Relaxed structures: SrCa5Ag6

One point defect at a time was put into SrCa5Ag6: Ca vacancy (site 1 of 3); Sr-on-Ca antisite (site 3 of 3); Ag vacancy (next to 6 Ag, 6 Ca and 2 Sr). The perfect cell has 24 atoms. Its lattice was held, and the atoms relaxed.

SrCa5Ag6 (P2/m), relaxed in r2SCAN+rVV10:
{"group": "P2/m", "cell": {"a": 5.249, "b": 7.331, "c": 8.283, "beta": 108.07}, "sites": [["Ag", "2j", 0.5, 0.2641, 0], ["Ag", "4o", 0.1697, 0.2589, 0.3423], ["Ca", "1b", 0, 0.5, 0], ["Ca", "2m", 0.3328, 0, 0.6643], ["Ca", "2n", 0.3349, 0.5, 0.6684], ["Sr", "1a", 0, 0, 0]]}

A neutral Ca vacancy (site 1 of 3) in SrCa5Ag6 (P2/m), 24-atom cell, relaxed in r2SCAN:
{"group": "C2/m", "cell": {"a": 10.571, "b": 14.771, "c": 8.345, "beta": 108.12}, "sites": [["Ag", "8j", 0.0785, 0.3648, 0.2952], ["Ag", "8j", 0.0917, 0.1052, 0.3949], ["Ag", "8j", 0.1828, 0.3429, 0.9988], ["Ca", "2b", 0, 0.5, 0], ["Ca", "4i", 0.1677, 0.5, 0.6658], ["Ca", "4i", 0.1779, 0, 0.7244], ["Ca", "8j", 0.1655, 0.2548, 0.6588], ["Sr", "4g", 0, 0.1637, 0]]}

A neutral Ca vacancy (site 1 of 3) in SrCa5Ag6 (P2/m), 24-atom cell, relaxed in PBEsol:
{"group": "C2/m", "cell": {"a": 10.443, "b": 14.572, "c": 8.242, "beta": 108.17}, "sites": [["Ag", "8j", 0.0807, 0.3659, 0.2985], ["Ag", "8j", 0.0941, 0.1047, 0.3969], ["Ag", "8j", 0.181, 0.3419, 0.9986], ["Ca", "2b", 0, 0.5, 0], ["Ca", "4i", 0.1665, 0.5, 0.6668], ["Ca", "4i", 0.1774, 0, 0.7281], ["Ca", "8j", 0.1651, 0.255, 0.6593], ["Sr", "4g", 0, 0.1627, 0]]}

A neutral Ca vacancy (site 1 of 3) in SrCa5Ag6 (P2/m), 24-atom cell, relaxed in r2SCAN+rVV10:
{"group": "C2/m", "cell": {"a": 10.498, "b": 14.663, "c": 8.283, "beta": 108.07}, "sites": [["Ag", "8j", 0.0795, 0.365, 0.2967], ["Ag", "8j", 0.0926, 0.1049, 0.3954], ["Ag", "8j", 0.1817, 0.3424, 0.9987], ["Ca", "2b", 0, 0.5, 0], ["Ca", "4i", 0.1669, 0.5, 0.6662], ["Ca", "4i", 0.1781, 0, 0.7262], ["Ca", "8j", 0.1654, 0.2551, 0.6587], ["Sr", "4g", 0, 0.1621, 0]]}

A neutral Sr-on-Ca antisite (site 3 of 3) in SrCa5Ag6 (P2/m), 24-atom cell, relaxed in r2SCAN:
24
Lattice="-2.5814 0 7.9356 5.2855 -7.3854 -0.0094 5.2855 7.3854 -0.0094" pbc="T T T"
Ca 5.296 -3.693 0.006
Ca 5.271 3.693 -0.003
Ag 2.627 -1.907 0.092
Ag 7.913 1.907 0.083
Ca 2.68 -3.693 2.635
Ca 7.95 -0.02 2.649
Ag 5.324 1.858 2.621
Ca 2.649 3.693 2.617
Ag 5.324 5.527 2.621
Ag 5.293 -5.487 2.716
Ag 5.293 -1.898 2.716
Ca 2.664 0.02 2.659
Ag 2.766 -5.529 5.191
Ag 2.766 -1.856 5.191
Ag 2.605 1.863 5.215
Ag 2.605 5.522 5.215
Ca 5.326 -3.693 5.296
Ca 0.042 -0.005 5.264
Ca 5.328 0.005 5.255
Sr 5.329 3.693 5.289
Sr 2.701 -7.367 7.916
Ag 5.354 -1.944 7.915
Sr 2.701 -0.018 7.916
Ag 0.068 1.944 7.925

A neutral Sr-on-Ca antisite (site 3 of 3) in SrCa5Ag6 (P2/m), 24-atom cell, relaxed in PBEsol:
24
Lattice="-2.5533 0 7.8366 5.2213 -7.2859 -0.0115 5.2213 7.2859 -0.0115" pbc="T T T"
Ca 5.227 -3.643 0.003
Ca 5.211 3.643 -0.012
Ag 2.594 -1.883 0.091
Ag 7.816 1.883 0.079
Ca 2.643 -3.643 2.608
Ca 2.632 0.02 2.617
Ca 7.853 -0.02 2.605
Ag 5.261 1.834 2.584
Ca 2.621 3.643 2.585
Ag 5.261 5.452 2.584
Ag 5.23 -5.417 2.681
Ag 5.23 -1.869 2.681
Ag 2.728 -5.459 5.128
Ag 2.728 -1.827 5.128
Ag 2.568 1.834 5.149
Ag 2.568 5.452 5.149
Ca 5.257 -3.643 5.224
Ca 0.039 -0.012 5.205
Ca 5.26 0.012 5.193
Sr 5.261 3.643 5.22
Sr 2.665 -7.267 7.816
Ag 5.287 -1.919 7.81
Sr 2.665 -0.019 7.816
Ag 0.066 1.919 7.822

A neutral Sr-on-Ca antisite (site 3 of 3) in SrCa5Ag6 (P2/m), 24-atom cell, relaxed in r2SCAN+rVV10:
24
Lattice="-2.5592 0 7.8779 5.2489 -7.3314 -0.0065 5.2489 7.3314 -0.0065" pbc="T T T"
Ca 5.257 -3.666 0.007
Ca 5.236 3.666 -0.003
Ag 2.608 -1.891 0.092
Ag 7.857 1.891 0.085
Ca 2.661 -3.666 2.619
Ca 2.647 0.021 2.639
Ca 7.896 -0.021 2.632
Ag 5.289 1.845 2.605
Ca 2.634 3.666 2.601
Ag 5.289 5.487 2.605
Ag 5.258 -5.448 2.699
Ag 5.258 -1.883 2.699
Ag 2.749 -5.489 5.157
Ag 2.749 -1.842 5.157
Ca 0.045 -0.008 5.231
Ca 5.294 0.008 5.224
Ag 2.591 1.849 5.181
Ag 2.591 5.483 5.181
Ca 5.292 -3.666 5.261
Sr 5.295 3.666 5.253
Sr 2.687 -7.312 7.862
Ag 5.321 -1.927 7.862
Sr 2.687 -0.019 7.862
Ag 0.073 1.927 7.869

A neutral Ag vacancy (next to 6 Ag, 6 Ca and 2 Sr) in SrCa5Ag6 (P2/m), 24-atom cell, relaxed in r2SCAN:
23
Lattice="-2.5814 0 7.9356 5.2855 -7.3854 -0.0094 5.2855 7.3854 -0.0094" pbc="T T T"
Ca 5.278 -3.655 0.001
Ag 2.643 -1.955 -0.005
Ag 7.928 -1.861 -0.014
Sr 5.23 0.042 -0.007
Ag 7.928 1.949 -0.014
Ca 2.667 -3.692 2.627
Ca 7.945 -0.013 2.632
Ca 2.659 3.674 2.593
Ag 5.311 -5.468 2.737
Ag 5.316 -1.928 2.724
Ca 2.669 -0.059 2.722
Ag 5.31 1.914 2.724
Ag 5.284 5.449 2.666
Ag 2.679 -5.471 5.192
Ca 0.036 -0.059 5.204
Ag 2.678 1.917 5.18
Ag 2.673 5.457 5.192
Ca 5.331 -3.711 5.324
Ag 2.705 -1.936 5.25
Ca 5.331 -0.013 5.275
Ca 5.323 3.693 5.29
Sr -2.526 0.042 7.933
Ca 2.711 3.73 7.916

A neutral Ag vacancy (next to 6 Ag, 6 Ca and 2 Sr) in SrCa5Ag6 (P2/m), 24-atom cell, relaxed in PBEsol:
23
Lattice="-2.5533 0 7.8366 5.2213 -7.2859 -0.0115 5.2213 7.2859 -0.0115" pbc="T T T"
Ca 5.219 -3.612 -0.002
Ag 2.611 -1.941 -0.006
Ag 7.832 -1.823 -0.017
Sr 5.165 0.041 -0.007
Ag 7.832 1.921 -0.017
Ca 2.634 -3.641 2.594
Ca 7.849 -0.01 2.591
Ca 2.626 3.622 2.554
Ag 5.219 5.382 2.628
Ag 5.243 -5.397 2.707
Ag 5.254 -1.902 2.69
Ca 2.634 -0.054 2.676
Ag 5.25 1.885 2.693
Ag 2.639 -5.401 5.121
Ca 0.034 -0.054 5.149
Ag 2.647 1.889 5.107
Ag 2.635 5.384 5.124
Ag 2.671 -1.904 5.185
Ca 5.262 -0.01 5.212
Ca 5.256 3.645 5.219
Ca 5.263 -3.664 5.26
Sr -2.497 0.041 7.832
Ca 2.671 3.674 7.815

A neutral Ag vacancy (next to 6 Ag, 6 Ca and 2 Sr) in SrCa5Ag6 (P2/m), 24-atom cell, relaxed in r2SCAN+rVV10:
23
Lattice="-2.5592 0 7.8779 5.2489 -7.3314 -0.0065 5.2489 7.3314 -0.0065" pbc="T T T"
Ca 5.248 -3.632 0.003
Ag 2.624 -1.949 -0.003
Ag 7.873 -1.837 -0.01
Sr 5.188 0.045 -0.002
Ag 7.873 1.933 -0.01
Ca 2.649 -3.664 2.61
Ca 7.892 -0.012 2.615
Ca 2.641 3.643 2.569
Ag 5.27 -5.429 2.725
Ag 5.282 -1.914 2.711
Ca 2.65 -0.056 2.696
Ag 5.279 1.898 2.712
Ag 5.248 5.413 2.651
Ag 2.669 1.902 5.14
Ag 2.659 -5.433 5.153
Ag 2.691 -1.919 5.214
Ca 0.04 -0.056 5.176
Ca 5.296 -0.012 5.244
Ag 2.657 5.417 5.154
Ca 5.297 -3.688 5.296
Ca 5.289 3.667 5.255
Sr -2.499 0.045 7.874
Ca 2.691 3.699 7.862
